Relaxed structures: Ge2SiC

One point defect at a time was put into Ge2SiC: C-on-Si antisite; Ge-on-Si antisite; Ge vacancy. The perfect cell has 32 atoms. Its lattice was held, and the atoms relaxed.

A neutral C-on-Si antisite in Ge2SiC (P-4m2), 32-atom cell, relaxed in PBEsol (GPAW):
{"group": "I-42m", "cell": {"a": 10.085, "c": 10.323}, "sites": [["C", "2a", 0, 0, 0], ["C", "16j", 0.0024, 0.245, 0.2422], ["Ge", "8i", 0.1127, 0.1127, 0.8755], ["Ge", "8i", 0.1256, 0.1256, 0.3514], ["Ge", "16j", 0.1234, 0.3702, 0.6477], ["Si", "2b", 0, 0, 0.5], ["Si", "4c", 0, 0.5, 0], ["Si", "8i", 0.2499, 0.2499, 0.0001]]}

A neutral Ge-on-Si antisite in Ge2SiC (P-4m2), 32-atom cell, relaxed in PBEsol (GPAW):
{"group": "I-42m", "cell": {"a": 10.085, "c": 10.323}, "sites": [["C", "16j", 0.0002, 0.2504, 0.7493], ["Ge", "2a", 0, 0, 0], ["Ge", "8i", 0.1249, 0.1249, 0.355], ["Ge", "8i", 0.1267, 0.1267, 0.8529], ["Ge", "16j", 0.1245, 0.3748, 0.1449], ["Si", "2b", 0, 0, 0.5], ["Si", "4c", 0, 0.5, 0], ["Si", "8i", 0.2498, 0.2498, 0.5001]]}

A neutral Ge vacancy in Ge2SiC (P-4m2), 32-atom cell, relaxed in r2SCAN (VASP):
{"group": "Fmm2", "cell": {"a": 14.279, "b": 14.279, "c": 10.295}, "sites": [["C", "8d", 0.121, 0, 0.3787], ["C", "8d", 0.1455, 0, 0.8658], ["C", "16e", 0.1232, 0.2485, 0.8752], ["Ge", "4a", 0, 0, 0.4851], ["Ge", "8b", 0.25, 0.25, 0.4788], ["Ge", "8c", 0, 0.2345, 0.9842], ["Ge", "8d", 0.2452, 0, 0.4802], ["Ge", "16e", 0.12, 0.1229, 0.2696], ["Ge", "16e", 0.1265, 0.1218, 0.7737], ["Si", "8c", 0, 0.0877, 0.1135], ["Si", "8c", 0, 0.1313, 0.6282], ["Si", "16e", 0.2484, 0.1257, 0.1256]]}

A neutral Ge vacancy in Ge2SiC (P-4m2), 32-atom cell, relaxed in PBEsol (GPAW):
{"group": "Fmm2", "cell": {"a": 14.262, "b": 14.262, "c": 10.323}, "sites": [["C", "8d", 0.1203, 0, 0.3779], ["C", "8d", 0.1425, 0, 0.8712], ["C", "16e", 0.1228, 0.249, 0.8748], ["Ge", "4a", 0, 0, 0.4845], ["Ge", "8b", 0.25, 0.25, 0.4768], ["Ge", "8c", 0, 0.2348, 0.9833], ["Ge", "8d", 0.2441, 0, 0.4794], ["Ge", "16e", 0.1182, 0.123, 0.2694], ["Ge", "16e", 0.1263, 0.1217, 0.776], ["Si", "8c", 0, 0.0862, 0.1074], ["Si", "8c", 0, 0.1315, 0.6285], ["Si", "16e", 0.2484, 0.1259, 0.1264]]}
